Relaxed structures: Ge2S3Se

The amount of P in a sheet of Ge2S3Se was varied, by putting it in place of one S atom (site 1 of 3) in cells of 36, 24 and 12 atoms. In each cell the atoms and the in-plane lattice relaxed.

P substituting for S (site 1 of 3) in a sheet of Ge2S3Se, 5.56% P, relaxed in PBEsol (GPAW):
36
Lattice="0 -11.9656 0 10.1852 5.9828 0 0 0 15.9272" pbc="T T F"
P 0 -8.492 6.501
S 3.417 -8.451 6.518
S 5.095 -5.475 6.484
S 8.495 -5.512 6.488
S 1.736 -5.446 6.453
S 0 -2.479 6.519
S 3.401 -2.486 6.511
S 6.769 -2.468 6.518
S 1.691 0.471 6.488
S 5.09 0.508 6.484
S 8.45 0.536 6.453
S 6.784 3.496 6.511
Ge 0 -6.477 7.795
Ge 6.797 -6.455 7.842
Ge 3.389 -0.472 7.842
Ge 1.65 -9.46 7.946
Ge 3.383 -6.456 7.853
Ge 1.705 -3.506 7.88
Ge 5.101 -3.494 7.891
Ge 8.535 -3.477 7.946
Ge 0 -0.459 7.873
Ge 6.802 -0.474 7.853
Ge 5.084 2.489 7.891
Ge 8.48 2.477 7.88
S 0 -4.58 9.218
S 3.41 -4.517 9.258
S 6.818 -4.511 9.251
S 3.367 1.472 9.251
S 6.776 1.466 9.258
S 0 -10.566 9.351
Se 1.741 -7.458 9.514
Se 5.096 -7.47 9.451
Se 1.69 -1.532 9.454
Se 5.089 -1.487 9.451
Se 8.444 -1.475 9.514
Se 8.495 4.451 9.454

P substituting for S (site 1 of 3) in a sheet of Ge2S3Se, 8.33% P, relaxed in PBEsol (GPAW):
24
Lattice="6.7452 5.9998 0 -6.7452 5.9998 0 0 0 15.9272" pbc="T T F"
S -1.732 6.563 6.427
S 1.732 6.563 6.427
S -3.378 3.533 6.516
P 0 3.49 6.499
S 3.378 3.533 6.516
S -5.072 6.48 6.495
S 5.072 6.48 6.495
S 0 9.515 6.536
Ge 0 5.535 7.733
Ge -3.361 5.528 7.824
Ge 3.361 5.528 7.824
Ge -1.638 2.513 7.949
Ge 1.638 2.513 7.949
Ge -1.702 8.497 7.884
Ge 1.702 8.497 7.884
Ge 0 11.547 7.88
S 0 7.371 9.207
S -3.395 7.459 9.242
S 3.395 7.459 9.242
S 0 1.397 9.363
Se -1.738 4.513 9.517
Se 1.738 4.513 9.517
Se -1.688 10.456 9.483
Se 1.688 10.456 9.483

P substituting for S (site 1 of 3) in a sheet of Ge2S3Se, 16.7% P, relaxed in PBEsol (GPAW):
12
Lattice="-3.3759 5.941 0 -3.3759 -5.941 0 0 0 15.9272" pbc="T T F"
P -3.376 -2.492 6.467
S -5.08 0.515 6.451
S -1.672 0.515 6.451
S -3.376 3.495 6.51
Ge -3.376 -0.487 7.795
Ge -3.376 5.479 7.823
Ge -5.102 2.488 7.922
Ge -1.65 2.488 7.922
S -3.376 1.422 9.232
S -3.376 -4.557 9.338
Se -5.121 -1.476 9.518
Se -1.631 -1.476 9.518
